Relaxed structures: ZrSn2S4Se2

Hydrostatic pressure was applied to ZrSn2S4Se2. The atoms and the lattice relaxed at each pressure.

ZrSn2S4Se2 (P3m1), at 1 GPa, relaxed in r2SCAN+D3(BJ):
{"group": "P3m1", "cell": {"a": 3.696, "c": 17.594}, "sites": [["S", "1b", "1/3", "2/3", 0.4243], ["S", "1b", "1/3", "2/3", 0.7489], ["S", "1c", "2/3", "1/3", 0.5848], ["S", "1c", "2/3", "1/3", 0.9105], ["Se", "1b", "1/3", "2/3", 0.0824], ["Se", "1c", "2/3", "1/3", 0.2506], ["Sn", "1a", 0, 0, 0.3418], ["Sn", "1a", 0, 0, 0.6668], ["Zr", "1a", 0, 0, 0.9899]]}

ZrSn2S4Se2 (P3m1), at 1 GPa, relaxed in rVV10:
{"group": "P3m1", "cell": {"a": 3.763, "c": 17.448}, "sites": [["S", "1b", "1/3", "2/3", 0.4283], ["S", "1b", "1/3", "2/3", 0.7505], ["S", "1c", "2/3", "1/3", 0.5813], ["S", "1c", "2/3", "1/3", 0.9094], ["Se", "1b", "1/3", "2/3", 0.0837], ["Se", "1c", "2/3", "1/3", 0.2488], ["Sn", "1a", 0, 0, 0.3431], ["Sn", "1a", 0, 0, 0.6658], ["Zr", "1a", 0, 0, 0.9891]]}

ZrSn2S4Se2 (P3m1), at 1 GPa, relaxed in HSE06+D3(BJ):
{"group": "P3m1", "cell": {"a": 3.653, "c": 17.059}, "sites": [["S", "1b", "1/3", "2/3", 0.4259], ["S", "1b", "1/3", "2/3", 0.7509], ["S", "1c", "2/3", "1/3", 0.5828], ["S", "1c", "2/3", "1/3", 0.9083], ["Se", "1b", "1/3", "2/3", 0.0857], ["Se", "1c", "2/3", "1/3", 0.2478], ["Sn", "1a", 0, 0, 0.3414], ["Sn", "1a", 0, 0, 0.6668], ["Zr", "1a", 0, 0, 0.9903]]}

ZrSn2S4Se2 (P3m1), at 2 GPa, relaxed in r2SCAN+D3(BJ):
{"group": "P3m1", "cell": {"a": 3.682, "c": 17.298}, "sites": [["S", "1b", "1/3", "2/3", 0.426], ["S", "1b", "1/3", "2/3", 0.75], ["S", "1c", "2/3", "1/3", 0.5832], ["S", "1c", "2/3", "1/3", 0.9089], ["Se", "1b", "1/3", "2/3", 0.0839], ["Se", "1c", "2/3", "1/3", 0.2494], ["Sn", "1a", 0, 0, 0.3421], ["Sn", "1a", 0, 0, 0.6665], ["Zr", "1a", 0, 0, 0.9898]]}

ZrSn2S4Se2 (P3m1), at 2 GPa, relaxed in rVV10:
{"group": "P3m1", "cell": {"a": 3.748, "c": 17.189}, "sites": [["S", "1b", "1/3", "2/3", 0.4299], ["S", "1b", "1/3", "2/3", 0.7515], ["S", "1c", "2/3", "1/3", 0.5799], ["S", "1c", "2/3", "1/3", 0.9079], ["Se", "1b", "1/3", "2/3", 0.085], ["Se", "1c", "2/3", "1/3", 0.2478], ["Sn", "1a", 0, 0, 0.3435], ["Sn", "1a", 0, 0, 0.6657], ["Zr", "1a", 0, 0, 0.9889]]}

ZrSn2S4Se2 (P3m1), at 2 GPa, relaxed in HSE06+D3(BJ):
{"group": "P3m1", "cell": {"a": 3.64, "c": 16.833}, "sites": [["S", "1b", "1/3", "2/3", 0.4275], ["S", "1b", "1/3", "2/3", 0.7518], ["S", "1c", "2/3", "1/3", 0.5814], ["S", "1c", "2/3", "1/3", 0.9069], ["Se", "1b", "1/3", "2/3", 0.0869], ["Se", "1c", "2/3", "1/3", 0.247], ["Sn", "1a", 0, 0, 0.3418], ["Sn", "1a", 0, 0, 0.6666], ["Zr", "1a", 0, 0, 0.9902]]}

ZrSn2S4Se2 (P3m1), at 3 GPa, relaxed in r2SCAN+D3(BJ):
{"group": "P3m1", "cell": {"a": 3.669, "c": 17.068}, "sites": [["S", "1b", "1/3", "2/3", 0.4274], ["S", "1b", "1/3", "2/3", 0.751], ["S", "1c", "2/3", "1/3", 0.5819], ["S", "1c", "2/3", "1/3", 0.9076], ["Se", "1b", "1/3", "2/3", 0.0851], ["Se", "1c", "2/3", "1/3", 0.2485], ["Sn", "1a", 0, 0, 0.3424], ["Sn", "1a", 0, 0, 0.6664], ["Zr", "1a", 0, 0, 0.9897]]}

ZrSn2S4Se2 (P3m1), at 3 GPa, relaxed in rVV10:
{"group": "P3m1", "cell": {"a": 3.734, "c": 16.983}, "sites": [["S", "1b", "1/3", "2/3", 0.4311], ["S", "1b", "1/3", "2/3", 0.7523], ["S", "1c", "2/3", "1/3", 0.5788], ["S", "1c", "2/3", "1/3", 0.9066], ["Se", "1b", "1/3", "2/3", 0.0861], ["Se", "1c", "2/3", "1/3", 0.2469], ["Sn", "1a", 0, 0, 0.3437], ["Sn", "1a", 0, 0, 0.6655], ["Zr", "1a", 0, 0, 0.9888]]}

ZrSn2S4Se2 (P3m1), at 3 GPa, relaxed in HSE06+D3(BJ):
{"group": "P3m1", "cell": {"a": 3.627, "c": 16.65}, "sites": [["S", "1b", "1/3", "2/3", 0.4288], ["S", "1b", "1/3", "2/3", 0.7525], ["S", "1c", "2/3", "1/3", 0.5803], ["S", "1c", "2/3", "1/3", 0.9057], ["Se", "1b", "1/3", "2/3", 0.0878], ["Se", "1c", "2/3", "1/3", 0.2463], ["Sn", "1a", 0, 0, 0.3422], ["Sn", "1a", 0, 0, 0.6664], ["Zr", "1a", 0, 0, 0.99]]}

ZrSn2S4Se2 (P3m1), at 4 GPa, relaxed in r2SCAN+D3(BJ):
{"group": "P3m1", "cell": {"a": 3.656, "c": 16.88}, "sites": [["S", "1b", "1/3", "2/3", 0.4286], ["S", "1b", "1/3", "2/3", 0.7517], ["S", "1c", "2/3", "1/3", 0.5808], ["S", "1c", "2/3", "1/3", 0.9065], ["Se", "1b", "1/3", "2/3", 0.0861], ["Se", "1c", "2/3", "1/3", 0.2477], ["Sn", "1a", 0, 0, 0.3427], ["Sn", "1a", 0, 0, 0.6662], ["Zr", "1a", 0, 0, 0.9896]]}

ZrSn2S4Se2 (P3m1), at 4 GPa, relaxed in rVV10:
{"group": "P3m1", "cell": {"a": 3.72, "c": 16.812}, "sites": [["S", "1b", "1/3", "2/3", 0.4321], ["S", "1b", "1/3", "2/3", 0.753], ["S", "1c", "2/3", "1/3", 0.5779], ["S", "1c", "2/3", "1/3", 0.9056], ["Se", "1b", "1/3", "2/3", 0.0871], ["Se", "1c", "2/3", "1/3", 0.2462], ["Sn", "1a", 0, 0, 0.3439], ["Sn", "1a", 0, 0, 0.6654], ["Zr", "1a", 0, 0, 0.9888]]}

ZrSn2S4Se2 (P3m1), at 4 GPa, relaxed in HSE06+D3(BJ):
{"group": "P3m1", "cell": {"a": 3.615, "c": 16.498}, "sites": [["S", "1b", "1/3", "2/3", 0.4299], ["S", "1b", "1/3", "2/3", 0.7532], ["S", "1c", "2/3", "1/3", 0.5793], ["S", "1c", "2/3", "1/3", 0.9046], ["Se", "1b", "1/3", "2/3", 0.0887], ["Se", "1c", "2/3", "1/3", 0.2457], ["Sn", "1a", 0, 0, 0.3425], ["Sn", "1a", 0, 0, 0.6662], ["Zr", "1a", 0, 0, 0.9899]]}
